La2Cd2O3Se2 (I4/mmm)

This crystal was derived from La2Mn2O3Se2 (I4/mmm) by replacing Mn by Cd.

PBEsol: plane-wave DFT (Quantum ESPRESSO), gave the structure
G0W0@HSE06: many-body GW (VASP), at the PBEsol geometry
PET-OMat-S: machine-learned potential, relaxed for itself

Computing times, on virtual CPUs of a shared AMD EPYC server
Method | k-points | One run
PBEsol (Quantum ESPRESSO) | 7×7×7 | 2.2 min on 4 CPUs
r2SCAN (VASP) | 7×7×7 | not given
v2-sregTM (VASP) | 7×7×7 | not given
HSE06 (VASP) | 4×4×4 | not given
HSEsol (VASP) | 4×4×4 | not given
G0W0@HSE06 (VASP) | 3×3×3 | not given
evGW@r2SCAN (VASP) | 3×3×3 | not given
PET-OMat-S | n/a | under 1 s on 1 CPU
One run is the wall time to compute the 9-atom cell from scratch, at fixed geometry with those k-points, plus any analysis of its bands, orbitals and charges, which differs between methods.

A machine-learned potential finds that this structure, once disturbed, distorts and gains at least 30 meV per atom. The G0W0@HSE06 k-mesh misses a band edge, which was reached by a step of 0.22 eV along the PBEsol bands.

The crystal is tetragonal (I4/mmm). Its primitive cell in extended XYZ format, in Å:
9
Lattice="0 -4.306 0 -4.306 0 0 2.153 -2.153 -9.0816" pbc="T T T"
O 0 0 0
O 0 -2.153 -4.541
O -2.153 -4.306 -4.541
Cd -2.153 0 0
Cd 0 -2.153 0
Se -2.153 -2.153 -1.947
Se 0 -4.306 -7.134
La 0 -4.306 -3.459
La -2.153 -2.153 -5.623

La has 4 O at 2.41 Å; Cd has 2 O at 2.15 and 4 Se at 2.90 Å.

Band gap (eV): PBEsol gives 1.86, G0W0@HSE06 gives 3.30
Formation energy (eV/atom): PBEsol gives −2.038
Volume per atom (Å³): PBEsol gives 18.71, PET-OMat-S gives 19.76
Bulk modulus (GPa): PBEsol gives 76, PET-OMat-S gives 65
Harmonic-mean electron mass (m_e): PBEsol gives 0.234
Harmonic-mean hole mass (m_e): PBEsol gives 0.69

In PBEsol the gap is indirect; the valence edge is mainly Se p and O p. evGW@r2SCAN tends to overestimate gaps. The self-consistent evGW@r2SCAN in the program VASP gives a band gap of 3.53 eV.

At 0 K, PBEsol finds it unstable, with imaginary vibration at the zone centre (down to 127i cm⁻¹).